Relaxed structures: TlSbSe2

One point defect at a time was put into TlSbSe2: Sb-on-Se antisite (site 1 of 4); Se vacancy (site 3 of 4); Sb-on-Tl antisite (site 1 of 2). The perfect cell has 32 atoms. Its lattice was held, and the atoms relaxed.

A neutral Sb-on-Se antisite (site 1 of 4) in TlSbSe2 (P1), 32-atom cell, relaxed in PBEsol (doubtful: the result may have an error that comes from the set-up or the analysis):
32
Lattice="-0.0006 -8.174 -0.004 -8.9986 -0.0007 -0.0472 4.2772 4.0817 -11.723" pbc="T T T"
Se 3.231 -4.111 -10.454
Sb -3.551 -2.073 -10.412
Se 3.23 -0.036 -10.449
Sb -3.599 2.012 -10.416
Se -1.702 -4.14 -10.274
Se -1.699 -0.008 -10.277
Tl 0.808 -2.071 -10.113
Tl 0.836 2.016 -10.143
Tl -5.732 -2.072 -7.548
Tl -5.79 2.015 -7.531
Se 0.751 -4.111 -7.255
Se 0.751 -0.033 -7.25
Sb -1.217 -2.071 -7.233
Sb -1.171 2.015 -7.231
Se -3.297 -4.119 -7.13
Se -3.296 -0.024 -7.126
Se -5.455 -6.159 -4.574
Se -1.38 -6.157 -4.61
Se -1.411 -2.072 -4.616
Sb -3.516 -4.128 -4.513
Se -5.45 -2.069 -4.541
Sb -3.516 -0.017 -4.509
Tl 1.108 -4.073 -4.294
Tl 1.109 -0.068 -4.291
Sb -7.925 -6.16 -1.582
Se -3.077 -6.16 -1.471
Tl -5.495 -4.048 -1.544
Se -3.206 -2.072 -1.508
Tl -5.497 -0.099 -1.529
Sb -1.186 -4.139 -1.329
Se -8.032 -2.073 -1.307
Sb -1.178 -0.002 -1.33

A neutral Se vacancy (site 3 of 4) in TlSbSe2 (P1), 32-atom cell, relaxed in PBEsol (doubtful: the result may have an error that comes from the set-up or the analysis):
31
Lattice="-0.0006 -8.174 -0.004 -8.9986 -0.0007 -0.0472 4.2772 4.0817 -11.723" pbc="T T T"
Se 3.296 -4.118 -10.464
Sb -3.524 -2.056 -10.426
Se -1.65 -0.032 -10.366
Se 3.28 -0.031 -10.438
Sb -3.524 1.991 -10.423
Se -1.659 -4.119 -10.311
Tl 0.849 -2.089 -10.109
Tl 0.848 2.031 -10.109
Tl -5.656 -2.218 -7.527
Tl -5.656 2.159 -7.527
Se 0.669 -0.026 -7.259
Se 0.709 -4.116 -7.155
Sb -1.205 -2.062 -7.162
Sb -1.209 2.015 -7.153
Se -3.353 -0.028 -7.1
Sb -3.504 -4.118 -4.991
Se -5.526 -6.153 -4.598
Se -1.507 -6.13 -4.579
Se -5.528 -2.075 -4.594
Se -1.505 -2.098 -4.585
Sb -3.653 -0.03 -4.487
Tl 1.017 -4.112 -4.167
Tl 1.11 -0.028 -4.22
Tl -5.409 -4.118 -1.828
Tl -5.555 -0.029 -1.574
Se -3.048 -6.178 -1.403
Se -3.046 -2.052 -1.404
Se -7.991 -6.153 -1.306
Sb -1.213 -4.115 -1.326
Se -7.992 -2.079 -1.304
Sb -1.113 -0.028 -1.342

A neutral Sb-on-Tl antisite (site 1 of 2) in TlSbSe2 (P1), 32-atom cell, relaxed in PBEsol:
32
Lattice="-0.0006 -8.174 -0.004 -8.9986 -0.0007 -0.0472 4.2772 4.0817 -11.723" pbc="T T T"
Se 3.281 -4.158 -10.451
Se 3.28 -0.008 -10.452
Sb -3.521 -2.08 -10.386
Sb -3.588 2.005 -10.362
Se -1.654 -4.108 -10.344
Se -1.649 -0.058 -10.345
Tl 0.823 2.006 -10.175
Tl 0.851 -2.084 -10.11
Tl -5.748 -2.065 -7.587
Sb -1.286 -2.059 -7.322
Sb -5.903 2.006 -7.343
Se 0.913 -4.229 -7.218
Se -3.348 -4.124 -7.187
Se -3.361 0.002 -7.197
Se 0.923 0.107 -7.207
Sb -1.093 2.027 -7.231
Se -5.565 -6.16 -4.722
Se -1.508 -2.068 -4.672
Se -1.419 -6.155 -4.635
Sb -3.539 -4.047 -4.552
Se -5.497 -2.061 -4.579
Sb -3.534 -0.069 -4.556
Tl 1.021 -4.075 -4.18
Tl 1.014 -0.048 -4.157
Tl -5.548 -4.105 -1.629
Tl -5.545 -0.05 -1.624
Se -3.051 -2.078 -1.484
Se -3.038 -6.167 -1.441
Se -8.001 -6.163 -1.292
Sb -1.144 -4.131 -1.347
Se -7.969 -2.079 -1.258
Sb -1.147 -0.029 -1.344
